Relaxed structures: AsS

The crystal structure of AsS was changed from C2/c to NiAs type, wurtzite, zinc blende or rocksalt. The composition was held, and the atoms and the lattice relaxed within each structure's symmetry.

AsS (C2/c), unstable to distortion according to a learned potential, relaxed in r2SCAN+D3(BJ) (VASP):
{"group": "C2/c", "cell": {"a": 9.941, "b": 9.24, "c": 8.91, "beta": 102.8}, "sites": [["As", "8f", 0.0034, 0.2043, 0.9458], ["As", "8f", 0.1626, 0.4042, 0.8727], ["S", "4e", 0, 0.052, 0.75], ["S", "4e", 0, 0.4428, 0.25], ["S", "8f", 0.201, 0.3047, 0.6583]]}

AsS (C2/c), unstable to distortion according to a learned potential, relaxed in SCAN+rVV10 (VASP):
{"group": "C2/c", "cell": {"a": 9.944, "b": 9.24, "c": 8.924, "beta": 102.51}, "sites": [["As", "8f", 0.0032, 0.203, 0.9456], ["As", "8f", 0.1625, 0.4028, 0.8719], ["S", "4e", 0, 0.05, 0.75], ["S", "4e", 0, 0.4439, 0.25], ["S", "8f", 0.2013, 0.3035, 0.6572]]}

AsS (P63/mmc), unstable to distortion according to a learned potential, relaxed in r2SCAN+D3(BJ) (VASP):
{"group": "P6_3/mmc", "cell": {"a": 3.454, "c": 7.101}, "sites": [["As", "2a", 0, 0, 0], ["S", "2c", "1/3", "2/3", 0.25]]}

AsS (P63/mmc), unstable to distortion according to a learned potential, relaxed in rev-vdW-DF2 (VASP):
{"group": "P6_3/mmc", "cell": {"a": 3.468, "c": 7.223}, "sites": [["As", "2a", 0, 0, 0], ["S", "2c", "1/3", "2/3", 0.25]]}

AsS (P63/mmc), unstable to distortion according to a learned potential, relaxed in SCAN+rVV10 (VASP):
{"group": "P6_3/mmc", "cell": {"a": 3.447, "c": 7.13}, "sites": [["As", "2a", 0, 0, 0], ["S", "2c", "1/3", "2/3", 0.25]]}

AsS (P63mc), unstable to distortion according to a learned potential, relaxed in r2SCAN+D3(BJ) (VASP):
{"group": "P6_3mc", "cell": {"a": 4.664, "c": 5.115}, "sites": [["As", "2b", "1/3", "2/3", 0.9703], ["S", "2b", "1/3", "2/3", 0.4057]]}

AsS (P63mc), unstable to distortion according to a learned potential, relaxed in SCAN+rVV10 (VASP):
{"group": "P6_3mc", "cell": {"a": 4.628, "c": 5.059}, "sites": [["As", "2b", "1/3", "2/3", 0.963], ["S", "2b", "1/3", "2/3", 0.413]]}

AsS (F-43m), unstable to distortion according to a learned potential, relaxed in r2SCAN+D3(BJ) (VASP):
{"group": "F-43m", "cell": {"a": 5.879}, "sites": [["As", "4a", 0, 0, 0], ["S", "4d", 0.25, 0.25, 0.75]]}

AsS (F-43m), unstable to distortion according to a learned potential, relaxed in rev-vdW-DF2 (VASP):
{"group": "F-43m", "cell": {"a": 5.929}, "sites": [["As", "4a", 0, 0, 0], ["S", "4d", 0.25, 0.25, 0.75]]}

AsS (F-43m), unstable to distortion according to a learned potential, relaxed in SCAN+rVV10 (VASP):
{"group": "F-43m", "cell": {"a": 5.866}, "sites": [["As", "4a", 0, 0, 0], ["S", "4d", 0.25, 0.25, 0.75]]}

AsS (Fm-3m), unstable to distortion according to a learned potential, relaxed in r2SCAN+D3(BJ) (VASP):
{"group": "Fm-3m", "cell": {"a": 5.285}, "sites": [["As", "4a", 0, 0, 0], ["S", "4b", 0, 0, 0.5]]}

AsS (Fm-3m), unstable to distortion according to a learned potential, relaxed in SCAN+rVV10 (VASP):
{"group": "Fm-3m", "cell": {"a": 5.3}, "sites": [["As", "4a", 0, 0, 0], ["S", "4b", 0, 0, 0.5]]}
